Relaxed structures: Pb2ScTaO6

In Pb2ScTaO6, every Pb atom was replaced by Mg, Ca or Sr. Each began in the structure of Pb2ScTaO6, and the atoms and the lattice relaxed within its symmetry.

Ca2ScTaO6 (Pmm2), held on the lattice of Pb2ScTaO6, relaxed in PBE (VASP):
{"group": "Pmm2", "cell": {"a": 4.046, "b": 8.197, "c": 4.28}, "sites": [["Ca", "2h", 0.5, 0.2142, 0.3056], ["O", "1a", 0, 0, 0.4259], ["O", "1b", 0, 0.5, 0.4873], ["O", "1c", 0.5, 0, 0.9523], ["O", "1d", 0.5, 0.5, 0.0001], ["O", "2g", 0, 0.2626, 0.9951], ["Sc", "1a", 0, 0, 0.8913], ["Ta", "1b", 0, 0.5, 0.9216]]}
